Relaxed structures: C

In a sheet of pure C, one C atom in 32 was replaced by O, F or P. All runs used one cell of 32 atoms, in which the atoms and the in-plane lattice relaxed.

O substituting for C in a sheet of C, 1 in 32, relaxed in PBEsol (VASP):
32
Lattice="9.8406 0 0 -4.9203 8.5222 0 0 0 13" pbc="T T F"
O 0 0 6.5
C 1.28 0.739 6.5
C 3.69 0.714 6.5
C 6.151 0.714 6.5
C 8.561 0.739 6.5
C -1.223 2.129 6.5
C 1.223 2.129 6.5
C 3.691 2.131 6.5
C 6.149 2.131 6.5
C 2.463 2.839 6.5
C 4.92 2.841 6.5
C 7.377 2.839 6.5
C 0 2.853 6.5
C -2.456 4.263 6.5
C 0 4.259 6.5
C 2.456 4.263 6.5
C 4.92 4.26 6.5
C -1.231 4.971 6.5
C 1.231 4.971 6.5
C 3.694 4.97 6.5
C 6.147 4.97 6.5
C -3.689 6.398 6.5
C -1.232 6.393 6.5
C 1.232 6.393 6.5
C 3.689 6.398 6.5
C 4.92 7.045 6.5
C -2.45 7.096 6.5
C 0 7.103 6.5
C 2.45 7.096 6.5
C -2.465 8.517 6.5
C 0 8.518 6.5
C 2.465 8.517 6.5

F substituting for C in a sheet of C, 1 in 32, spin-polarized, relaxed in PBEsol (VASP):
32
Lattice="9.8314 -0.1639 0 -5.0576 8.4323 0 0 0 13" pbc="T T F"
C -3.725 6.348 6.244
C -2.458 6.929 6.2
C -2.589 8.316 6.244
C 1.128 0.348 6.341
C 3.666 0.606 6.308
C -1.262 4.834 6.346
C 6.079 4.787 6.308
C -1.253 6.233 6.258
C -0.046 6.94 6.346
C 5.034 7.113 6.341
C 3.612 2.006 6.375
C 2.353 2.653 6.397
C 4.826 2.723 6.43
C -0.037 4.105 6.424
C 2.406 4.12 6.411
C 4.84 4.133 6.375
C -2.523 4.224 6.368
C 1.188 4.824 6.38
C 3.65 4.9 6.397
C 1.198 6.243 6.424
C -0.148 8.338 6.368
C 1.098 1.851 6.453
C 3.718 6.388 6.453
C 6.09 0.618 6.575
C 6.049 2.017 6.558
C -0.062 2.697 6.607
C 7.281 2.681 6.575
C 2.404 6.969 6.607
C 7.295 -0.08 6.858
C 8.488 1.987 6.858
C 8.345 0.692 7.325
F 9.229 0.181 8.195
